Computed properties of NaSn2 (Fd-3m)

NaSn2 was modelled from NaIn2 (Fmmm; itself made from In by substitution) by replacing In by Sn, then relaxing it anew from a structure of space group Fd-3m.

PBEsol: plane-wave DFT (Quantum ESPRESSO), gave the structure
SevenNet-0: machine-learned potential, relaxed for itself

Computing times, on virtual CPUs of a shared server
Method | k-points | One run
PBEsol (Quantum ESPRESSO) | 5×5×5 | 3.1 min on 6 CPUs
LAK (VASP) | 5×5×5 | not given
SevenNet-0 | n/a | under 1 s on 1 CPU
One run is the wall time to compute the 12-atom cell from scratch, at fixed geometry with those k-points, plus any analysis of its bands, orbitals and charges, which differs between methods.

A machine-learned potential finds that this structure, once disturbed, distorts and gains at least 101 meV per atom. The density of states is a broadened average over interpolated bands, and can be 20% or more from the value at the Fermi level itself. The orbitals' densities at the program's own Fermi level add up to more than the PBEsol density of states. Two such values in three are over 10% too low, and some by half.

The crystal is cubic (Fd-3m). Its primitive cell in extended XYZ format, in Å:
12
Lattice="0 5.5898 5.5898 5.5898 0 5.5898 5.5898 5.5898 0" pbc="T T T"
Na 1.397 1.397 1.397
Na 4.192 4.192 1.397
Na 4.192 1.397 4.192
Na 1.397 4.192 4.192
Sn 4.539 4.539 4.539
Sn 6.64 6.64 4.539
Sn 6.64 4.539 6.64
Sn 7.334 7.334 9.435
Sn 9.435 9.435 9.435
Sn 4.539 6.64 6.64
Sn 7.334 9.435 7.334
Sn 9.435 7.334 7.334

Formation energy (eV/atom): PBEsol gives 0.025, SevenNet-0 gives −0.044
Volume per atom (Å³): PBEsol gives 29.11, SevenNet-0 gives 30.79
Density of states within 0.4 eV of E_F (states/eV per atom): PBEsol gives 0.57
Highest phonon at Γ (cm⁻¹): SevenNet-0 gives 175

It has no band gap in PBEsol, and the states at the Fermi level are mainly Sn p.

A sample of this composition has been made, with a cell that fits C2/m (Dubois et al., 2005).

At 0 K, local-orbital PBE in the program SIESTA finds it unstable, with imaginary vibration at the zone centre (down to 37i cm⁻¹). In PBEsol another structure, of space group I4/mmm, lies 156 meV/atom lower.